Relaxed structures: Ag3In

In Ag3In, every Ag atom was replaced by Cu or Cd. Each began in the structure of Ag3In, and the atoms and the lattice relaxed within its symmetry.

Cu3In (Pm-3m), relaxed in r2SCAN+SOC (our DFT code):
{"group": "Pm-3m", "cell": {"a": 3.809}, "sites": [["Cu", "3c", 0, 0.5, 0.5], ["In", "1a", 0, 0, 0]]}

Cu3In (Pm-3m), relaxed in HSEsol (our DFT code):
{"group": "Pm-3m", "cell": {"a": 3.799}, "sites": [["Cu", "3c", 0, 0.5, 0.5], ["In", "1a", 0, 0, 0]]}

Cd3In (Pm-3m), relaxed in LDA (GPAW):
{"group": "Pm-3m", "cell": {"a": 4.368}, "sites": [["Cd", "3c", 0, 0.5, 0.5], ["In", "1a", 0, 0, 0]]}

Cd3In (Pm-3m), relaxed in r2SCAN+SOC (our DFT code):
{"group": "Pm-3m", "cell": {"a": 4.49}, "sites": [["Cd", "3c", 0, 0.5, 0.5], ["In", "1a", 0, 0, 0]]}

Cd3In (Pm-3m), relaxed in HSEsol (our DFT code):
{"group": "Pm-3m", "cell": {"a": 4.446}, "sites": [["Cd", "3c", 0, 0.5, 0.5], ["In", "1a", 0, 0, 0]]}

Cd3In (Pm-3m), relaxed in HSE06 (our DFT code):
{"group": "Pm-3m", "cell": {"a": 4.524}, "sites": [["Cd", "3c", 0, 0.5, 0.5], ["In", "1a", 0, 0, 0]]}

Cu3In (Pm-3m), held on the lattice of Ag3In, relaxed in LDA (GPAW):
{"group": "Pm-3m", "cell": {"a": 4.085}, "sites": [["Cu", "3c", 0, 0.5, 0.5], ["In", "1a", 0, 0, 0]]}

Cu3In (Pm-3m), held on the lattice of Ag3In, relaxed in r2SCAN+SOC (our DFT code):
{"group": "Pm-3m", "cell": {"a": 4.186}, "sites": [["Cu", "3c", 0, 0.5, 0.5], ["In", "1a", 0, 0, 0]]}

Cu3In (Pm-3m), held on the lattice of Ag3In, relaxed in HSEsol (our DFT code):
{"group": "Pm-3m", "cell": {"a": 4.144}, "sites": [["Cu", "3c", 0, 0.5, 0.5], ["In", "1a", 0, 0, 0]]}

Cu3In (Pm-3m), held on the lattice of Ag3In, relaxed in HSE06 (our DFT code):
{"group": "Pm-3m", "cell": {"a": 4.21}, "sites": [["Cu", "3c", 0, 0.5, 0.5], ["In", "1a", 0, 0, 0]]}
